Relaxed structures: Ag3SbS3

One point defect at a time was put into Ag3SbS3: S vacancy; Sb vacancy. The perfect cell has 28 atoms. Its lattice was held, and the atoms relaxed.

A neutral S vacancy in Ag3SbS3 (R3c), 28-atom cell, relaxed in PBE (VASP):
27
Lattice="0 6.3098 6.409 5.4644 3.1549 -6.409 -5.4644 3.1549 -6.409" pbc="T T T"
Sb 0.083 6.35 -7.979
S -1.916 5.231 -6.892
S 1.811 5.061 -6.724
S -0.055 8.451 -6.631
Sb 5.124 3.511 -6.176
Ag -2.983 6.651 -5.273
Ag 0.77 3.487 -5.203
S -3.733 2.505 -5.083
Ag 1.741 9.375 -5.135
Ag 3.878 5.497 -4.282
S 3.54 8.288 -3.776
S -3.64 8.192 -3.551
Ag -1.032 9.765 -3.611
S -0.171 2.047 -3.495
Ag -2.562 3.626 -3.276
Sb -0.018 6.134 -3.128
S 2.19 5.31 -2.307
Ag 1.805 2.581 -2.132
Ag -4.572 6.734 -1.894
S -0.032 8.341 -1.91
Ag 2.52 9.627 -1.942
S -1.514 4.957 -1.537
Ag 3.023 6.775 -0.51
Ag -1.932 8.791 -0.386
Ag -0.341 3.215 -0.156
S 3.44 8.306 1.364
Sb 0.016 6.243 1.58

A neutral Sb vacancy in Ag3SbS3 (R3c), 28-atom cell, relaxed in PBE (VASP):
{"group": "R3", "cell": {"a": 10.929, "c": 19.227}, "sites": [["Ag", "9b", 0.0403, 0.6851, 0.5261], ["Ag", "9b", 0.0491, 0.3749, 0.7614], ["Ag", "9b", 0.083, 0.3592, 0.2646], ["Ag", "9b", 0.0831, 0.7214, 0.0267], ["S", "9b", 0.1025, 0.2295, 0.682], ["S", "9b", 0.1028, 0.5603, 0.1078], ["S", "9b", 0.1041, 0.5452, 0.6022], ["S", "9b", 0.1048, 0.8893, 0.1786], ["Sb", "3a", 0, 0, 0.0007], ["Sb", "3a", 0, 0, 0.5066], ["Sb", "3a", 0, 0, 0.7454]]}
